VMn3Sn2C2 (P3m1)

VMn3Sn2C2 was modelled from VMn3Ga2C2 (P3m1) by replacing Ga by Sn.

Method
Structure relaxed by r2SCAN in our DFT code. Relaxed separately: PBEsol (our DFT code) and the machine-learned potential PET-OMat-S.

Computing times, on virtual CPUs of a shared AMD EPYC server
Method | k-points | One run
r2SCAN (our DFT code) | 15×15×3 | 3.5 min on 1 CPU
PBEsol (our DFT code) | 15×15×3 | 2 min on 1 CPU
r2SCAN (our DFT code, second run) | 15×15×3 | 3 min on 1 CPU
PET-OMat-S | n/a | under 1 s on 1 CPU
PBEsol+DMFT (w2dynamics) | 14×14×4 | not given
One run is the wall time to compute the 8-atom cell from scratch, at fixed geometry with those k-points, plus any analysis of its bands, orbitals and charges, which differs between methods. DMFT's k-points and times are for primitive cells, which can have fewer atoms, and one run covers its bands and all the iterations of its loop.

r2SCAN tends to overstate a metal's moments. The formation energy's elemental references include diamond-cubic C and antiferromagnetic fcc Mn. Bulk VMn3Sn2C2 was computed with parallel spins. At its relaxed geometry under PBEsol, the lower of two antiparallel starts ends about 15 meV per magnetic atom higher, and no other order was tried. That test may not hold for r2SCAN, which finds much larger moments.

Properties
Formation energy (eV/atom): r2SCAN gives −0.098, PBEsol gives −0.135, PET-OMat-S gives −0.096
Spin moment per atom (μB): r2SCAN gives 0.94, PBEsol gives 0.70
Volume per atom (Å³): r2SCAN gives 13.49, PBEsol gives 12.45, PET-OMat-S gives 12.91
Bulk modulus (GPa): PBEsol gives 164, PET-OMat-S gives 122

It has no band gap in r2SCAN, and the states at the Fermi level are mainly Mn d and V d. OFR2 in the program VASP has no result, as it failed a test of convergence. The hybrid HSE06 in our DFT code has no result, as its electronic state failed the program's own checks. Dynamical mean-field theory (PBEsol+DMFT in w2dynamics; U = 6 eV and J = 0.76 eV on Mn d; U = 4.9 eV and J = 0.64 eV on V d) describes the paramagnet at 600 K. Such results depend on U and J. The paramagnet is a bad metal, in which d electrons of Mn scatter too strongly to form quasiparticles, so it has no mass enhancement. It has unscreened d moments of up to 1.8 μB.

Stability
At 0 K, r2SCAN finds no imaginary vibration at the zone centre.

Structure
The crystal is trigonal, P3m1 (No. 156), with a = 3.104 Å, c = 12.933 Å. Its sites are C 1c (2/3, 1/3, 0.4115), 1c (2/3, 1/3, 0.9225); V 1a (0, 0, 0.9968); Mn 1a (0, 0, 0.3381), 1b (1/3, 2/3, 0.4846), 1b (1/3, 2/3, 0.8443); Sn 1a (0, 0, 0.6646), 1b (1/3, 2/3, 0.1692).